Crystal record: BaAg2Te2 (P-3m1)

BaAg2Te2 was built from SrAg2Te2 (P-3m1) by replacing Sr by Ba.

Structure relaxed by HSE06 in our DFT code. Relaxed separately: r2SCAN (our DFT code), the machine-learned potential PET-OMat-S and mBEEF (VASP).

Computing times, on virtual CPUs of a shared AMD EPYC server
Method | k-points | One run
HSE06 (our DFT code) | 6×6×3 | 44 s on 2 CPUs
HSE06 (VASP) | 4×4×2 | not given
r2SCAN (our DFT code) | 6×6×3 | 23 s on 1 CPU
mBEEF (VASP) | 6×6×3 | not given
MS2 (GPAW) | 6×6×3 | not given
r2SCANh (VASP) | 3×3×2 | not given
PET-OMat-S | n/a | under 1 s on 1 CPU
One run is the wall time to compute the 5-atom cell from scratch, at fixed geometry with those k-points, plus any analysis of its bands, orbitals and charges, which differs between methods. Semilocal runs correct the energies, forces and stresses of HSE06 (VASP) for a coarse k-mesh, and a single run's time leaves them out.

Spin-orbit coupling is left out of the properties listed below, though the crystal holds Te. mBEEF is a meta-GGA that was fitted to molecules, solids and adsorption together. mBEEF typically makes a semiconductor's gap 0.5 eV too narrow.

The crystal is trigonal, P-3m1 (No. 164), with a = 4.802 Å, c = 7.906 Å. Its sites are Ba 1a (0, 0, 0); Ag 2d (1/3, 2/3, 0.366); Te 2d (2/3, 1/3, 0.262). Ba has 6 Te at 3.46 Å; Ag has 4 Te at 2.89 to 2.93 Å.

Band gap (eV): HSE06 gives 1.76, r2SCAN gives 1.40, mBEEF gives 1.37
Formation energy (eV/atom): HSE06 gives −0.945, r2SCAN gives −0.904, PET-OMat-S gives −0.774, mBEEF gives −0.917
Volume per atom (Å³): HSE06 gives 31.58, r2SCAN gives 31.47, PET-OMat-S gives 31.97, mBEEF gives 31.41
Harmonic-mean electron mass (m_e): r2SCAN gives 0.144, mBEEF gives 0.146
Harmonic-mean hole mass (m_e): r2SCAN gives 0.26, mBEEF gives 0.25
Highest TO phonon at Γ (cm⁻¹): PET-OMat-S gives 113

In HSE06 the gap is direct; the valence edge is mainly Te p and Ag d; the conduction edge is mainly Te s and Ag s. LDA in the program ABINIT disagrees on the band gap, giving 0.67 eV. All-electron PBEsol in the program FLEUR disagrees on the band gap, giving 0.79 eV.

At 0 K, PBEsol in our DFT code finds it unstable against strain.